Relaxed structures from a DFT study of Te on C's site in SiC (F-43m)

They can include metastable forms, forms that only their symmetry keeps from distorting, and reference structures, such as a clean host or a free molecule. Many lattices were held, and may come from another functional.

A supercell with the defect (31 C, 32 Si and 1 Te atoms, charge +2), relaxed in r2SCAN:
64
Lattice="0 8.7081 0 -8.7081 0 0 0 0 8.7081" pbc="T T T"
Te -7.62 1.09 1.089
C -3.266 1.09 1.089
C -5.389 3.321 1.09
C -1.142 3.321 1.087
C -7.62 5.444 1.089
C -3.266 5.444 1.089
C -5.389 7.567 1.087
C -1.143 7.567 1.091
Si -4.333 2.181 2.18
Si -6.529 4.376 2.18
Si -2.214 4.392 2.184
Si -4.317 6.495 2.184
Si -0.003 6.511 2.18
Si -2.198 8.707 2.18
Si -0.255 2.433 2.432
Si -6.276 8.454 2.432
C -5.389 1.091 3.32
C -1.143 1.088 3.32
C -7.618 3.321 3.32
C -3.268 3.272 3.271
C -5.437 5.442 3.272
C -1.094 5.446 3.272
C -7.622 7.567 3.32
C -3.264 7.615 3.272
Si -6.529 2.181 4.375
Si -2.214 2.185 4.391
Si -4.35 4.359 4.358
Si -0.007 4.392 4.391
Si -6.524 6.495 4.391
Si -2.181 6.528 4.358
Si -4.317 8.702 4.391
Si -0.003 8.707 4.375
C -7.62 1.09 5.443
C -3.266 1.09 5.443
C -5.437 3.272 5.441
C -1.094 3.272 5.445
C -7.62 5.444 5.443
C -3.266 5.444 5.443
C -5.437 7.615 5.445
C -1.094 7.615 5.441
Si -4.317 2.185 6.494
Si -0.003 2.181 6.51
Si -6.524 4.392 6.494
Si -2.181 4.359 6.527
Si -4.35 6.528 6.527
Si -0.007 6.495 6.494
Si -6.529 8.707 6.51
Si -2.214 8.702 6.494
C -5.389 1.088 7.566
C -1.142 1.091 7.566
C -7.622 3.32 7.566
C -3.264 3.272 7.614
C -5.437 5.446 7.614
C -1.094 5.442 7.614
C -7.618 7.567 7.566
C -3.268 7.615 7.614
Si -6.276 2.433 8.453
Si -0.255 8.454 8.454
Si -2.198 2.181 8.706
Si -4.317 4.392 8.702
Si -0.003 4.376 8.706
Si -6.529 6.511 8.706
Si -2.214 6.495 8.702
Si -4.333 8.707 8.706

A supercell with the defect (107 C, 108 Si and 1 Te atoms, charge +2), relaxed in r2SCAN:
216
Lattice="0 13.0622 0 -13.0622 0 0 0 0 13.0622" pbc="T T T"
Te -11.973 1.09 1.088
C -7.612 1.089 1.089
C -3.274 1.089 1.089
C -9.735 3.328 1.089
C -5.443 3.27 1.089
C -1.151 3.327 1.089
C -11.974 5.451 1.089
C -7.594 5.469 1.094
C -3.292 5.469 1.084
C -9.793 7.62 1.089
C -5.443 7.62 1.089
C -1.093 7.62 1.089
C -11.974 9.789 1.089
C -7.594 9.771 1.084
C -3.292 9.771 1.095
C -9.736 11.912 1.089
C -1.151 11.912 1.09
C -5.443 11.97 1.089
Si -8.675 2.181 2.181
Si -4.363 2.182 2.182
Si -10.882 4.388 2.181
Si -6.523 4.363 2.182
Si -2.235 4.412 2.185
Si -8.7 6.54 2.182
Si -4.367 6.544 2.181
Si -0.005 6.54 2.182
Si -10.881 8.7 2.182
Si -6.519 8.696 2.181
Si -2.186 8.7 2.182
Si -8.651 10.828 2.185
Si -4.363 10.877 2.182
Si -0.004 10.852 2.181
Si -6.523 13.058 2.182
Si -2.211 13.059 2.181
Si -0.264 2.44 2.441
Si -10.623 12.799 2.441
C -9.736 1.088 3.328
C -5.443 1.089 3.27
C -1.151 1.088 3.328
C -11.975 3.327 3.328
C -7.614 3.271 3.271
C -3.278 3.274 3.275
C -9.792 5.449 3.271
C -5.444 5.448 3.271
C -1.098 5.454 3.275
C -11.974 7.62 3.27
C -7.615 7.619 3.271
C -3.271 7.62 3.271
C -9.789 9.785 3.275
C -5.443 9.791 3.271
C -1.094 9.79 3.271
C -11.975 11.912 3.328
C -7.609 11.965 3.275
C -3.273 11.969 3.271
Si -10.882 2.181 4.388
Si -6.523 2.182 4.363
Si -2.235 2.185 4.412
Si -8.703 4.36 4.359
Si -4.364 4.365 4.365
Si -0.008 4.412 4.412
Si -10.881 6.54 4.363
Si -6.53 6.533 4.36
Si -2.188 6.541 4.365
Si -8.697 8.699 4.365
Si -4.356 8.707 4.361
Si -0.005 8.7 4.363
Si -10.878 10.828 4.412
Si -6.522 10.874 4.365
Si -2.183 10.88 4.36
Si -8.651 13.055 4.412
Si -4.363 13.058 4.363
Si -0.004 13.059 4.388
C -9.792 3.271 5.449
C -5.444 3.271 5.448
C -7.619 5.444 5.445
C -3.271 5.447 5.448
C -9.792 7.619 5.448
C -5.443 7.62 5.446
C -1.094 7.62 5.448
C -7.616 9.792 5.448
C -3.268 9.795 5.445
C -5.443 11.969 5.448
C -1.094 11.969 5.45
C -11.974 1.089 5.451
C -7.594 1.094 5.469
C -3.292 1.083 5.469
C -1.098 3.274 5.455
C -11.969 5.469 5.469
C -11.98 9.771 5.469
C -9.789 11.965 5.455
Si -8.7 2.182 6.54
Si -4.367 2.182 6.544
Si -0.005 2.182 6.54
Si -10.881 4.363 6.54
Si -6.53 4.361 6.533
Si -2.188 4.365 6.541
Si -8.702 6.533 6.533
Si -4.358 6.535 6.535
Si -0.004 6.544 6.544
Si -10.881 8.696 6.544
Si -6.528 8.705 6.535
Si -2.184 8.707 6.533
Si -8.697 10.875 6.541
Si -4.356 10.879 6.533
Si -0.005 10.877 6.54
Si -10.881 13.057 6.54
Si -6.519 13.058 6.544
Si -2.186 13.058 6.54
C -9.793 1.089 7.62
C -5.443 1.088 7.62
C -1.093 1.089 7.62
C -11.974 3.27 7.62
C -7.615 3.271 7.62
C -3.271 3.271 7.621
C -9.792 5.448 7.62
C -5.443 5.445 7.62
C -1.094 5.448 7.621
C -11.975 7.62 7.62
C -7.618 7.62 7.62
C -3.269 7.62 7.62
C -9.792 9.792 7.621
C -5.443 9.794 7.62
C -1.094 9.791 7.62
C -11.974 11.97 7.62
C -7.615 11.969 7.621
C -3.271 11.969 7.62
Si -10.88 2.183 8.699
Si -6.519 2.182 8.696
Si -2.186 2.182 8.7
Si -8.697 4.366 8.698
Si -4.356 4.361 8.707
Si -0.005 4.363 8.7
Si -10.881 6.544 8.696
Si -6.528 6.535 8.705
Si -2.183 6.533 8.707
Si -8.702 8.707 8.707
Si -4.358 8.705 8.705
Si -0.004 8.696 8.696
Si -10.881 10.877 8.7
Si -6.53 10.88 8.707
Si -2.188 10.874 8.699
Si -8.7 13.058 8.7
Si -4.367 13.058 8.696
Si -0.005 13.058 8.7
C -11.974 1.089 9.789
C -7.594 1.084 9.771
C -3.292 1.094 9.771
C -9.788 3.275 9.785
C -5.443 3.271 9.792
C -1.094 3.271 9.791
C -7.616 5.447 9.793
C -3.268 5.444 9.796
C -11.979 5.469 9.771
C -9.792 7.62 9.792
C -5.443 7.62 9.795
C -1.094 7.619 9.792
C -11.969 9.771 9.771
C -7.619 9.795 9.796
C -3.271 9.792 9.793
C -9.792 11.969 9.791
C -5.444 11.969 9.792
C -1.098 11.965 9.786
Si -8.65 2.186 10.827
Si -10.877 4.413 10.827
Si -0.008 10.828 10.828
Si -2.235 13.055 10.828
Si -4.363 2.182 10.877
Si -0.004 2.181 10.852
Si -6.521 4.366 10.874
Si -2.182 4.36 10.88
Si -8.697 6.541 10.874
Si -4.356 6.533 10.879
Si -0.005 6.54 10.877
Si -10.881 8.7 10.877
Si -6.53 8.707 10.879
Si -2.188 8.699 10.874
Si -8.703 10.881 10.88
Si -4.364 10.875 10.874
Si -10.882 13.059 10.852
Si -6.523 13.058 10.877
C -9.735 1.089 11.912
C -1.151 1.088 11.912
C -11.974 3.328 11.912
C -11.975 11.912 11.912
C -5.443 1.089 11.97
C -7.608 3.275 11.965
C -3.272 3.271 11.969
C -5.443 5.448 11.969
C -1.094 5.449 11.969
C -9.788 5.454 11.965
C -11.974 7.62 11.97
C -7.615 7.62 11.969
C -3.271 7.619 11.969
C -9.792 9.791 11.969
C -5.444 9.792 11.969
C -1.098 9.785 11.966
C -7.614 11.969 11.969
C -3.278 11.965 11.966
Si -10.62 2.443 12.797
Si -0.264 12.799 12.8
Si -6.522 2.183 13.057
Si -2.211 2.181 13.059
Si -8.65 4.413 13.054
Si -4.363 4.363 13.058
Si -0.004 4.388 13.059
Si -10.88 6.54 13.057
Si -6.519 6.544 13.058
Si -2.186 6.54 13.058
Si -8.7 8.7 13.058
Si -4.367 8.696 13.058
Si -0.005 8.7 13.058
Si -2.235 10.828 13.055
Si -10.882 10.852 13.059
Si -6.523 10.877 13.058
Si -8.675 13.059 13.059
Si -4.363 13.057 13.058

A supercell with the defect (31 C, 32 Si and 1 Te atoms, charge +2), relaxed in HSE06 with r2SCAN's correction to the forces for the k-mesh:
64
Lattice="0 8.6873 0 -8.6873 0 0 0 0 8.6873" pbc="T T T"
Te -7.604 1.086 1.089
C -3.26 1.086 1.088
C -5.379 3.311 1.091
C -1.142 3.311 1.086
C -7.604 5.43 1.088
C -3.26 5.43 1.088
C -5.378 7.548 1.086
C -1.142 7.548 1.091
Si -2.193 0 2.174
Si -4.324 2.176 2.174
Si -6.514 4.366 2.175
Si -2.21 4.383 2.179
Si -4.307 6.48 2.179
Si -0.003 6.497 2.174
Si -0.256 2.43 2.428
Si -6.26 8.433 2.428
C -5.378 1.089 3.314
C -1.142 1.084 3.313
C -7.601 3.312 3.314
C -3.262 3.263 3.265
C -5.426 5.428 3.266
C -1.094 5.431 3.265
C -7.606 7.548 3.313
C -3.258 7.596 3.265
Si -4.34 4.349 4.348
Si -2.176 6.513 4.348
Si -0.003 0 4.364
Si -6.514 2.176 4.364
Si -2.21 2.181 4.381
Si -0.007 4.383 4.381
Si -6.509 6.48 4.381
Si -4.307 8.682 4.381
C -7.604 1.086 5.432
C -3.26 1.086 5.432
C -5.427 3.263 5.43
C -1.094 3.263 5.434
C -7.604 5.43 5.432
C -3.26 5.43 5.432
C -5.426 7.596 5.433
C -1.094 7.596 5.43
Si -6.514 0 6.496
Si -4.307 2.18 6.479
Si -0.003 2.176 6.496
Si -2.176 4.349 6.512
Si -6.509 4.383 6.479
Si -4.34 6.513 6.512
Si -0.007 6.48 6.479
Si -2.21 8.682 6.479
C -5.379 1.083 7.55
C -1.142 1.088 7.55
C -7.607 3.311 7.55
C -3.259 3.263 7.598
C -5.427 5.431 7.598
C -1.094 5.428 7.598
C -7.601 7.548 7.55
C -3.262 7.596 7.598
Si -6.261 2.429 8.432
Si -0.256 8.433 8.432
Si -4.324 0 8.686
Si -2.193 2.176 8.686
Si -4.307 4.383 8.681
Si -0.003 4.366 8.686
Si -6.514 6.497 8.686
Si -2.21 6.48 8.681

A supercell with the defect (31 C, 32 Si and 1 Te atoms, charge +2), relaxed in PBEsol with r2SCAN's correction to the forces for the k-mesh:
64
Lattice="0 8.7165 0 -8.7165 0 0 0 0 8.7165" pbc="T T T"
Te -7.629 1.09 1.091
C -3.271 1.09 1.092
C -5.395 3.324 1.097
C -1.147 3.324 1.087
C -7.629 5.448 1.092
C -3.271 5.448 1.092
C -5.395 7.572 1.087
C -1.147 7.572 1.097
Si -2.2 0 2.182
Si -4.339 2.183 2.182
Si -6.536 4.38 2.182
Si -2.217 4.397 2.187
Si -4.322 6.502 2.186
Si -0.003 6.519 2.182
Si -0.262 2.441 2.441
Si -6.278 8.457 2.441
C -5.395 1.094 3.326
C -1.147 1.084 3.326
C -7.625 3.324 3.326
C -3.273 3.274 3.276
C -5.445 5.446 3.276
C -1.098 5.449 3.277
C -7.635 7.572 3.326
C -3.27 7.621 3.277
Si -0.003 0 4.379
Si -6.536 2.183 4.379
Si -2.217 2.188 4.396
Si -4.355 4.364 4.363
Si -0.008 4.397 4.396
Si -6.531 6.502 4.396
Si -2.184 6.535 4.363
Si -4.322 8.711 4.396
C -7.629 1.09 5.45
C -5.445 3.274 5.449
C -1.098 7.621 5.449
C -3.271 1.09 5.45
C -1.097 3.274 5.452
C -7.629 5.448 5.45
C -3.271 5.448 5.45
C -5.445 7.622 5.452
Si -6.536 0 6.518
Si -4.321 2.188 6.5
Si -0.003 2.183 6.518
Si -6.531 4.398 6.5
Si -2.184 4.364 6.534
Si -4.355 6.535 6.534
Si -0.007 6.502 6.501
Si -2.217 8.711 6.501
C -5.395 1.085 7.574
C -1.147 1.094 7.574
C -7.634 3.324 7.574
C -3.27 3.274 7.624
C -5.445 5.449 7.624
C -1.097 5.446 7.624
C -7.625 7.572 7.574
C -3.273 7.622 7.624
Si -6.276 2.443 8.455
Si -0.262 8.457 8.457
Si -4.339 0 8.715
Si -2.2 2.183 8.715
Si -4.321 4.398 8.71
Si -0.003 4.38 8.715
Si -6.536 6.52 8.715
Si -2.217 6.502 8.71
